Trigonal Li2SnMoO6 from first principles

This crystal was modelled from Li2ZrMoO6 (R-3; itself made from LiNbO3 by substitution) by replacing Zr by Hf, then replacing Hf by Sn.

Method
LDA: plane-wave DFT (VASP), gave the structure
PBEsol0: hybrid DFT (VASP), at the LDA geometry
SevenNet-0: machine-learned potential, relaxed for itself
TPSS: meta-GGA DFT (VASP), at the LDA geometry

Computing times, on virtual CPUs of a shared server
Method | k-points | One run
LDA (VASP) | 6×6×6 | 1.9 min on 1 CPU
TPSS (VASP) | 6×6×6 | 4.4 min on 1 CPU
PBEsol0 (VASP) | 3×3×3 | 6.1 min on 2 CPUs
SevenNet-0 | n/a | under 1 s on 1 CPU
One run is the wall time to compute the 10-atom cell from scratch, at fixed geometry with those k-points, plus any analysis of its bands, orbitals and charges, which differs between methods.

The PBEsol0 k-mesh misses a band edge, which was reached by a step of 0.40 eV along the LDA bands.

Structure
The crystal is trigonal (R-3). Its primitive cell in extended XYZ format, in Å:
10
Lattice="2.5202 1.455 4.6323 -2.5202 1.455 4.6323 0 -2.9101 4.6323" pbc="T T T"
Li 0 0 4.016
Li 0 0 9.881
O 1.61 0.173 5.701
O -0.955 1.308 5.701
O -1.61 -0.173 8.196
O 0.655 1.481 8.196
O 0.955 -1.308 8.196
O -0.655 -1.481 5.701
Sn 0 0 6.948
Mo 0 0 0

Li has 6 O at 1.92 to 2.34 Å; Sn has 6 O at 2.04 Å; Mo has 6 O at 1.90 Å.

Properties
Property | Method and value
Band gap (eV) | LDA gives 2.44, PBEsol0 gives 4.51, TPSS gives 2.56
Formation energy (eV/atom) | LDA gives −2.280
Volume per atom (Å³) | LDA gives 10.19, SevenNet-0 gives 10.97
Mean static permittivity | LDA gives 27.9
Bulk modulus (GPa) | SevenNet-0 gives 121
Harmonic-mean electron mass (m_e) | TPSS gives 1.111
Harmonic-mean hole mass (m_e) | TPSS gives 1.78
Mean electronic permittivity | LDA gives 5.69

In LDA the gap is indirect; the valence edge is mainly O p; the conduction edge is mainly Mo d and O p.

Stability
At 0 K, LDA finds no imaginary vibration at the zone centre.